Crystal record: LaTaO2Te2 (R-3m)

This crystal was built from LaTaO2S2 (R-3m; itself made from CeO2 by substitution) by replacing S by Te.

Structure relaxed by PBEsol in the program VASP. Relaxed separately: the machine-learned potential SevenNet-l3i5.

Computing times, on virtual CPUs of a shared server
Method | k-points | One run
PBEsol (VASP) | 10×10×10 | 5.8 min on 1 CPU
SevenNet-l3i5 | n/a | under 1 s on 1 CPU
One run is the wall time to compute the 6-atom cell from scratch, at fixed geometry with those k-points, plus any analysis of its bands, orbitals and charges, which differs between methods.

The cell's proportions changed by 33% as it relaxed. A machine-learned potential finds that this structure, once disturbed, distorts and gains at least 387 meV per atom. The density of states is a broadened average over interpolated bands, and can be 20% or more from the value at the Fermi level itself.

data_LaTaO2Te2
_symmetry_space_group_name_H-M 'R-3m'
_symmetry_Int_Tables_number 166
_cell_length_a 3.544
_cell_length_b 3.544
_cell_length_c 32.496
_cell_angle_alpha 90
_cell_angle_beta 90
_cell_angle_gamma 120
loop_
_atom_site_label
_atom_site_fract_x
_atom_site_fract_y
_atom_site_fract_z
O1 0 0 0.3497
Te1 0 0 0.0911
La1 0 0 0.5
Ta1 0 0 0

Formation energy (eV/atom): PBEsol gives −1.448, SevenNet-l3i5 gives −1.488
Volume per atom (Å³): PBEsol gives 19.64, SevenNet-l3i5 gives 20.79
Bulk modulus (GPa): SevenNet-l3i5 gives 111
Density of states at E_F (states/eV per atom): PBEsol gives 0.62

It has no band gap in PBEsol, and the states at the Fermi level are mainly Te p, Ta d and La d.

At 0 K, SevenNet-l3i5 finds a vibration that is very soft or unstable.